Relaxed structures: SnF3

Films of SnF3 with (001) faces were cut to different thicknesses. Each has the bulk's composition, and bare surfaces. The in-plane lattice was held at the bulk's, and all atoms relaxed.

The (001) surface of SnF3 (Fm-3m), 4.3 Å film, relaxed in HSE06:
8
Lattice="6.1797 0 0 0 6.1797 0 0 0 16.9784" pbc="T T F"
F 3.09 3.09 6.59
Sn 0 0 8.489
F 1.643 1.643 8.489
F 4.537 1.643 8.489
Sn 3.09 3.09 8.489
F 1.643 4.537 8.489
F 4.537 4.537 8.489
F 3.09 3.09 10.388

The (001) surface of SnF3 (Fm-3m), 4.3 Å film, relaxed in PBEsol:
8
Lattice="6.1459 0 0 0 6.1459 0 0 0 16.9784" pbc="T T F"
F 3.073 3.073 6.581
Sn 0 0 8.489
F 1.617 1.617 8.489
F 4.528 1.617 8.489
Sn 3.073 3.073 8.489
F 1.617 4.528 8.489
F 4.528 4.528 8.489
F 3.073 3.073 10.398

The (001) surface of SnF3 (Fm-3m), 4.3 Å film, relaxed in r2SCAN:
8
Lattice="6.1535 0 0 0 6.1535 0 0 0 16.9784" pbc="T T F"
F 3.077 3.077 6.587
Sn 0 0 8.489
F 1.629 1.629 8.489
F 4.525 1.629 8.489
Sn 3.077 3.077 8.489
F 1.629 4.525 8.489
F 4.525 4.525 8.489
F 3.077 3.077 10.391

The (001) surface of SnF3 (Fm-3m), 8.7 Å film, relaxed in HSE06:
16
Lattice="6.1797 0 0 0 6.1797 0 0 0 21.3242" pbc="T T F"
F 3.09 3.09 6.791
Sn 0 0 8.489
Sn 3.09 3.09 8.692
F 1.682 1.682 8.819
F 4.498 1.682 8.819
F 1.682 4.498 8.819
F 4.498 4.498 8.819
F 0 0 10.595
F 3.09 3.09 10.729
F 1.408 1.408 12.505
F 4.772 1.408 12.505
F 1.408 4.772 12.505
F 4.772 4.772 12.505
Sn 0 0 12.632
Sn 3.09 3.09 12.836
F 0 0 14.533

The (001) surface of SnF3 (Fm-3m), 8.7 Å film, relaxed in PBEsol:
16
Lattice="6.1459 0 0 0 6.1459 0 0 0 21.3242" pbc="T T F"
F 3.073 3.073 6.765
Sn 0 0 8.492
Sn 3.073 3.073 8.675
F 1.655 1.655 8.804
F 4.491 1.655 8.804
F 1.655 4.491 8.804
F 4.491 4.491 8.804
F 0 0 10.608
F 3.073 3.073 10.716
F 1.418 1.418 12.52
F 4.728 1.418 12.52
F 1.418 4.728 12.52
F 4.728 4.728 12.52
Sn 0 0 12.649
Sn 3.073 3.073 12.832
F 0 0 14.559

The (001) surface of SnF3 (Fm-3m), 8.7 Å film, relaxed in r2SCAN:
16
Lattice="6.1535 0 0 0 6.1535 0 0 0 21.3242" pbc="T T F"
F 3.077 3.077 6.84
Sn 0 0 8.459
Sn 3.077 3.077 8.744
F 1.663 1.663 8.87
F 4.49 1.663 8.87
F 1.663 4.49 8.87
F 4.49 4.49 8.87
F 0 0 10.55
F 3.077 3.077 10.774
F 1.414 1.414 12.455
F 4.74 1.414 12.455
F 1.414 4.74 12.455
F 4.74 4.74 12.455
Sn 0 0 12.581
Sn 3.077 3.077 12.865
F 0 0 14.484

The (001) surface of SnF3 (Fm-3m), 13.0 Å film, relaxed in HSE06:
24
Lattice="6.1797 0 0 0 6.1797 0 0 0 25.6701" pbc="T T F"
F 3.09 3.09 6.683
Sn 0 0 8.573
Sn 3.09 3.09 8.58
F 1.675 1.675 8.715
F 4.505 1.675 8.715
F 1.675 4.505 8.715
F 4.505 4.505 8.715
F 3.09 3.09 10.559
F 0 0 10.805
Sn 0 0 12.835
F 1.383 1.383 12.835
F 4.797 1.383 12.835
Sn 3.09 3.09 12.835
F 1.383 4.797 12.835
F 4.797 4.797 12.835
F 0 0 14.865
F 3.09 3.09 15.112
F 1.675 1.675 16.955
F 4.505 1.675 16.955
F 1.675 4.505 16.955
F 4.505 4.505 16.955
Sn 0 0 17.097
Sn 3.09 3.09 17.09
F 3.09 3.09 18.988

The (001) surface of SnF3 (Fm-3m), 13.0 Å film, relaxed in PBEsol:
24
Lattice="6.1459 0 0 0 6.1459 0 0 0 25.6701" pbc="T T F"
F 3.073 3.073 6.677
Sn 0 0 8.578
Sn 3.073 3.073 8.584
F 1.649 1.649 8.722
F 4.497 1.649 8.722
F 1.649 4.497 8.722
F 4.497 4.497 8.722
F 3.073 3.073 10.577
F 0 0 10.798
Sn 0 0 12.835
F 1.395 1.395 12.835
F 4.751 1.395 12.835
Sn 3.073 3.073 12.835
F 1.395 4.751 12.835
F 4.751 4.751 12.835
F 0 0 14.872
F 3.073 3.073 15.093
F 1.649 1.649 16.948
F 4.497 1.649 16.948
F 1.649 4.497 16.948
F 4.497 4.497 16.948
Sn 0 0 17.093
Sn 3.073 3.073 17.086
F 3.073 3.073 18.993

The (001) surface of SnF3 (Fm-3m), 13.0 Å film, relaxed in r2SCAN:
24
Lattice="6.1535 0 0 0 6.1535 0 0 0 25.6701" pbc="T T F"
F 3.077 3.077 6.721
Sn 0 0 8.576
Sn 3.077 3.077 8.62
F 1.659 1.659 8.774
F 4.495 1.659 8.774
F 1.659 4.495 8.774
F 4.495 4.495 8.774
F 3.077 3.077 10.596
F 0 0 10.791
Sn 0 0 12.835
F 1.385 1.385 12.835
F 4.768 1.385 12.835
Sn 3.077 3.077 12.835
F 1.385 4.768 12.835
F 4.768 4.768 12.835
F 0 0 14.879
F 3.077 3.077 15.074
F 1.659 1.659 16.896
F 4.495 1.659 16.896
F 1.659 4.495 16.896
F 4.495 4.495 16.896
Sn 3.077 3.077 17.05
Sn 0 0 17.095
F 3.077 3.077 18.949
